Relaxed structures: CuSO4

Films of CuSO4 with (101) faces were cut to different thicknesses. Each has the bulk's composition, and bare surfaces. Indices refer to the conventional cell of the ordered crystal (P-42c). The in-plane lattice was held at the bulk's, and all atoms relaxed.

The (101) surface of CuSO4 (P-42c), 3.9 Å film, spin-polarized, relaxed in PBEsol:
12
Lattice="8.5698 0 0 0 4.6946 0 0 0 15.3853" pbc="T T F"
O 6.916 3.304 6.645
O 4.019 0.789 6.752
O 2.174 3.8 7.022
O 8.544 1.537 7.088
Cu 5.711 4.663 7.217
S 7.498 2.393 7.693
S 3.213 4.63 7.693
Cu 0.715 4.663 8.168
O 6.452 1.537 8.298
O 4.252 3.8 8.363
O 2.407 0.789 8.633
O 8.08 3.304 8.74

The (101) surface of CuSO4 (P-42c), 7.9 Å film, spin-polarized, relaxed in PBEsol:
24
Lattice="8.5698 0 0 0 4.6946 0 0 0 19.3135" pbc="T T F"
O 7.282 3.209 6.548
O 3.657 1.25 6.613
O 2.338 3.905 7.143
O 8.297 1.064 7.184
Cu 6.477 0.079 7.333
S 3.481 0.132 7.489
S 7.604 2.305 7.688
O 4.733 4.038 7.7
O 6.343 1.762 8.29
Cu 1.164 4.44 8.621
O 8.404 3.019 8.712
O 2.964 0.617 8.902
O 0.891 0.617 10.411
O 4.02 3.019 10.602
Cu 2.69 4.44 10.692
O 6.082 1.762 11.023
S 4.821 2.305 11.626
O 7.691 4.038 11.614
S 0.374 0.132 11.825
Cu 5.948 0.079 11.98
O 4.128 1.064 12.13
O 1.516 3.905 12.171
O 0.197 1.25 12.701
O 5.143 3.209 12.766

The (101) surface of CuSO4 (P-42c), 11.8 Å film, spin-polarized, relaxed in PBEsol:
36
Lattice="8.5698 0 0 0 4.6946 0 0 0 23.2416" pbc="T T F"
O 7.147 3.385 6.559
O 3.477 1.504 6.713
O 8.135 1.217 7.114
O 2.185 4.124 7.168
Cu 6.358 0.257 7.334
S 3.345 0.334 7.523
O 4.603 4.228 7.63
S 7.492 2.457 7.671
O 6.243 1.924 8.313
O 8.337 3.124 8.688
Cu 1.139 4.496 8.751
O 2.88 0.673 8.995
O 0.469 0.538 10.419
O 4.625 2.902 10.44
Cu 3.454 4.403 10.725
O 6.09 1.173 11.276
O 1.833 3.489 11.403
S 4.927 2.042 11.621
S 0.642 4.355 11.621
O 8.02 3.489 11.839
O 3.763 1.173 11.966
Cu 6.399 4.403 12.516
O 0.814 0.538 12.822
O 5.228 2.902 12.802
O 6.973 0.673 14.247
Cu 0.144 4.496 14.49
O 1.516 3.124 14.554
O 3.611 1.924 14.929
S 2.361 2.457 15.571
O 5.25 4.228 15.612
S 6.508 0.334 15.719
Cu 3.495 0.257 15.908
O 1.718 1.217 16.128
O 7.668 4.124 16.073
O 6.376 1.504 16.529
O 2.706 3.385 16.683
